Crystal record: Y2InS (R-3m)

Y2InS was derived from Sc2InS (R-3m) by replacing Sc by Y.

The geometry is from r2SCAN (our DFT code, 500 eV cutoff) under symmetry constraints. Values from the hybrid HSE06 (our DFT code) follow a separate relaxation.

Computing times, on virtual CPUs of a shared AMD EPYC server
Method | k-points | One run
r2SCAN (our DFT code) | 12×12×12 | 57 s on 1 CPU
r2SCAN+rVV10 (our DFT code) | 12×12×12 | 38 s on 1 CPU
HSE06 (our DFT code) | 10×10×10 | 29 s on 8 CPUs
One run is the wall time to compute the 4-atom cell from scratch, at fixed geometry with those k-points, plus any analysis of its bands, orbitals and charges, which differs between methods.

The formation energy's elemental references include the S8 molecule. The plasma energy is the unscreened one, from the bands' slopes on the Fermi surface, which was sampled on a fine grid of its own, and not on the k-mesh. It is not the plasmon's energy, which is shifted by transitions between bands. Among metals that have been measured, Drude fits to optical data mostly come within 10% of such values for simple and noble metals. They are up to about 40% lower for transition metals and their compounds, and lower still for strongly correlated ones. The mean over directions is a root mean square. The product ρλ of resistivity and mean free path follows from the Fermi surface alone, which was sampled on a fine grid of its own, and not on the k-mesh. It assumes one mean free path λ for all electrons, and gives neither ρ nor λ by itself. The smaller it is, the less resistivity a thin film's or wire's surfaces add. As a guide to real films it is rough: among metals that have been measured, fits to resistivity against thickness match it for some, and are larger for most, at times tenfold. The mean over directions is a harmonic one. HSE06 tends to make a metal's bands too wide and its moments too large, so a GGA is often nearer to measurement.

The crystal is trigonal (R-3m). Its primitive cell in fractional coordinates:
a, b, c = 3.848, 3.848, 8.122 Å; α, β, γ = 103.7°, 90°, 120°
S 0.5 0 0.5
Y 0.7642 0.5285 0.2927
Y 0.2358 0.4715 0.7073
In 0 0 0

At 0 K, PBEsol in our DFT code finds an imaginary vibration in a supercell of 256 atoms, which may only come from too few k-points, though PBEsol in the program VASP finds no imaginary vibration at the zone centre.

Formation energy (eV/atom): r2SCAN gives −1.447, HSE06 gives −1.403
Volume per atom (Å³): r2SCAN gives 25.05, HSE06 gives 24.92
Drude plasma energy (mean over directions), in eV: r2SCAN gives 3.73
Resistivity times mean free path, ρλ (mean over directions), in 10⁻¹⁶ Ω m²: r2SCAN gives 20.0

It has no band gap in r2SCAN, and the states at the Fermi level are mainly Y d. It has none in HSE06 either.